Relaxed structures: TlBr

In TlBr, one Tl atom in 18 was replaced by Zn, Hg or Pb. All runs used one cell of 36 atoms, in which the atoms and the lattice relaxed.

TlBr (P63/mmc), relaxed in r2SCAN:
{"group": "P6_3/mmc", "cell": {"a": 4.546, "c": 8.288}, "sites": [["Br", "2a", 0, 0, 0], ["Tl", "2d", "1/3", "2/3", 0.75]]}

TlBr (P63/mmc), relaxed in PBEsol:
{"group": "P6_3/mmc", "cell": {"a": 4.48, "c": 8.083}, "sites": [["Br", "2a", 0, 0, 0], ["Tl", "2d", "1/3", "2/3", 0.75]]}

TlBr (P63/mmc), relaxed in r2SCAN+rVV10:
{"group": "P6_3/mmc", "cell": {"a": 4.452, "c": 8.285}, "sites": [["Br", "2a", 0, 0, 0], ["Tl", "2c", "1/3", "2/3", 0.25]]}

Zn substituting for Tl in TlBr (P63/mmc), 1 in 18, spin-polarized, relaxed in r2SCAN:
{"group": "R3m", "cell": {"a": 13.504, "c": 25.355}, "sites": [["Br", "9b", 0.1014, 0.2028, 0.898], ["Br", "9b", 0.1031, 0.5515, 0.2264], ["Br", "9b", 0.1077, 0.5538, 0.7312], ["Br", "9b", 0.1092, 0.5546, 0.8926], ["Br", "9b", 0.11, 0.555, 0.3895], ["Br", "9b", 0.1101, 0.2203, 0.3902], ["Tl", "3a", 0, 0, 0.3059], ["Tl", "3a", 0, 0, 0.6333], ["Tl", "9b", 0.2204, 0.1102, 0.1398], ["Tl", "9b", 0.2206, 0.1103, 0.4766], ["Tl", "9b", 0.2218, 0.1109, 0.7986], ["Tl", "18c", 0.0022, 0.3301, 0.977], ["Zn", "3a", 0, 0, 0.8698]]}

Zn substituting for Tl in TlBr (P63/mmc), 1 in 18, spin-polarized, relaxed in PBEsol:
{"group": "R3m", "cell": {"a": 13.3, "c": 24.743}, "sites": [["Br", "9b", 0.1015, 0.5507, 0.2261], ["Br", "9b", 0.1028, 0.2055, 0.8977], ["Br", "9b", 0.1073, 0.5537, 0.7309], ["Br", "9b", 0.1102, 0.2204, 0.3907], ["Br", "9b", 0.1102, 0.5551, 0.8925], ["Br", "9b", 0.1105, 0.5552, 0.3891], ["Tl", "3a", 0, 0, 0.3065], ["Tl", "3a", 0, 0, 0.6333], ["Tl", "9b", 0.2206, 0.1103, 0.1398], ["Tl", "9b", 0.2208, 0.1104, 0.4771], ["Tl", "9b", 0.2216, 0.1108, 0.7987], ["Tl", "18c", 0.0023, 0.3383, 0.6437], ["Zn", "3a", 0, 0, 0.87]]}

Zn substituting for Tl in TlBr (P63/mmc), 1 in 18, spin-polarized, relaxed in r2SCAN+rVV10:
{"group": "R3m", "cell": {"a": 13.208, "c": 25.36}, "sites": [["Br", "9b", 0.1013, 0.5507, 0.2261], ["Br", "9b", 0.103, 0.2059, 0.898], ["Br", "9b", 0.1093, 0.2187, 0.3906], ["Br", "9b", 0.1096, 0.5548, 0.8921], ["Br", "9b", 0.1107, 0.2214, 0.7224], ["Br", "9b", 0.1108, 0.5554, 0.7305], ["Tl", "3a", 0, 0, 0.3054], ["Tl", "3a", 0, 0, 0.6333], ["Tl", "9b", 0.2208, 0.1104, 0.4765], ["Tl", "9b", 0.2217, 0.4433, 0.4658], ["Tl", "9b", 0.2219, 0.4437, 0.8071], ["Tl", "18c", 0.0026, 0.3386, 0.6441], ["Zn", "3a", 0, 0, 0.8691]]}

Hg substituting for Tl in TlBr (P63/mmc), 1 in 18, spin-polarized, relaxed in r2SCAN:
{"group": "R3m", "cell": {"a": 13.569, "c": 24.82}, "sites": [["Br", "9b", 0.1065, 0.2129, 0.0552], ["Br", "9b", 0.1067, 0.2133, 0.8909], ["Br", "9b", 0.1099, 0.555, 0.889], ["Br", "9b", 0.1102, 0.2203, 0.5544], ["Br", "9b", 0.1106, 0.5553, 0.0548], ["Br", "9b", 0.1111, 0.2221, 0.7223], ["Hg", "3a", 0, 0, 0.9733], ["Tl", "3a", 0, 0, 0.3053], ["Tl", "3a", 0, 0, 0.6383], ["Tl", "9b", 0.221, 0.442, 0.1372], ["Tl", "9b", 0.2211, 0.4421, 0.8067], ["Tl", "9b", 0.2217, 0.1109, 0.806], ["Tl", "18c", 0.0038, 0.3357, 0.6389]]}

Hg substituting for Tl in TlBr (P63/mmc), 1 in 18, spin-polarized, relaxed in PBEsol:
{"group": "R3m", "cell": {"a": 13.36, "c": 24.216}, "sites": [["Br", "9b", 0.1068, 0.2136, 0.0555], ["Br", "9b", 0.1068, 0.2137, 0.8907], ["Br", "9b", 0.1096, 0.5548, 0.8892], ["Br", "9b", 0.1102, 0.2204, 0.5542], ["Br", "9b", 0.1104, 0.5552, 0.0546], ["Br", "9b", 0.111, 0.222, 0.7222], ["Hg", "3a", 0, 0, 0.9735], ["Tl", "3a", 0, 0, 0.3053], ["Tl", "3a", 0, 0, 0.6381], ["Tl", "9b", 0.2208, 0.4417, 0.8073], ["Tl", "9b", 0.2209, 0.4417, 0.1369], ["Tl", "9b", 0.2218, 0.1109, 0.8059], ["Tl", "18c", 0.0041, 0.3359, 0.639]]}

Hg substituting for Tl in TlBr (P63/mmc), 1 in 18, spin-polarized, relaxed in r2SCAN+rVV10:
{"group": "R3m", "cell": {"a": 13.288, "c": 24.83}, "sites": [["Br", "9b", 0.1062, 0.2123, 0.0555], ["Br", "9b", 0.1064, 0.2129, 0.8909], ["Br", "9b", 0.1098, 0.5549, 0.8892], ["Br", "9b", 0.1101, 0.2202, 0.5542], ["Br", "9b", 0.1104, 0.5552, 0.0546], ["Br", "9b", 0.111, 0.222, 0.7221], ["Hg", "3a", 0, 0, 0.9741], ["Tl", "3a", 0, 0, 0.305], ["Tl", "3a", 0, 0, 0.6381], ["Tl", "9b", 0.2206, 0.4411, 0.8073], ["Tl", "9b", 0.2209, 0.4417, 0.1368], ["Tl", "9b", 0.2222, 0.1111, 0.8059], ["Tl", "18c", 0.0043, 0.3362, 0.6389]]}

Pb substituting for Tl in TlBr (P63/mmc), 1 in 18, relaxed in r2SCAN:
{"group": "R3m", "cell": {"a": 13.432, "c": 25.224}, "sites": [["Br", "9b", 0.1021, 0.2042, 0.0532], ["Br", "9b", 0.1031, 0.2062, 0.8934], ["Br", "9b", 0.1098, 0.2196, 0.5539], ["Br", "9b", 0.1102, 0.5551, 0.8889], ["Br", "9b", 0.1104, 0.2208, 0.7223], ["Br", "9b", 0.1111, 0.5555, 0.0549], ["Pb", "3a", 0, 0, 0.9735], ["Tl", "3a", 0, 0, 0.3056], ["Tl", "3a", 0, 0, 0.6381], ["Tl", "9b", 0.2197, 0.4394, 0.808], ["Tl", "9b", 0.221, 0.4419, 0.1377], ["Tl", "9b", 0.2212, 0.4425, 0.4711], ["Tl", "18c", 0.0014, 0.3305, 0.6388]]}

Pb substituting for Tl in TlBr (P63/mmc), 1 in 18, relaxed in PBEsol:
{"group": "R3m", "cell": {"a": 13.218, "c": 24.672}, "sites": [["Br", "9b", 0.1028, 0.2055, 0.0538], ["Br", "9b", 0.1033, 0.2066, 0.893], ["Br", "9b", 0.1096, 0.5548, 0.8892], ["Br", "9b", 0.1097, 0.2194, 0.5538], ["Br", "9b", 0.1105, 0.221, 0.7225], ["Br", "9b", 0.1111, 0.2221, 0.388], ["Pb", "3a", 0, 0, 0.9735], ["Tl", "3a", 0, 0, 0.3051], ["Tl", "3a", 0, 0, 0.6379], ["Tl", "9b", 0.2198, 0.4396, 0.8081], ["Tl", "9b", 0.2209, 0.4419, 0.1374], ["Tl", "9b", 0.2211, 0.4422, 0.4711], ["Tl", "18c", 0.0016, 0.3306, 0.6388]]}

Pb substituting for Tl in TlBr (P63/mmc), 1 in 18, relaxed in r2SCAN+rVV10:
{"group": "R3m", "cell": {"a": 13.128, "c": 25.305}, "sites": [["Br", "9b", 0.1033, 0.2065, 0.0532], ["Br", "9b", 0.1039, 0.2078, 0.8936], ["Br", "9b", 0.1099, 0.2198, 0.5536], ["Br", "9b", 0.1103, 0.2205, 0.7222], ["Br", "9b", 0.1108, 0.5554, 0.0554], ["Br", "9b", 0.1108, 0.2216, 0.2223], ["Pb", "3a", 0, 0, 0.9737], ["Tl", "3a", 0, 0, 0.3058], ["Tl", "3a", 0, 0, 0.6376], ["Tl", "9b", 0.2194, 0.4388, 0.8079], ["Tl", "9b", 0.2203, 0.4407, 0.1374], ["Tl", "9b", 0.2216, 0.4432, 0.4712], ["Tl", "18c", 0.0004, 0.3297, 0.6387]]}
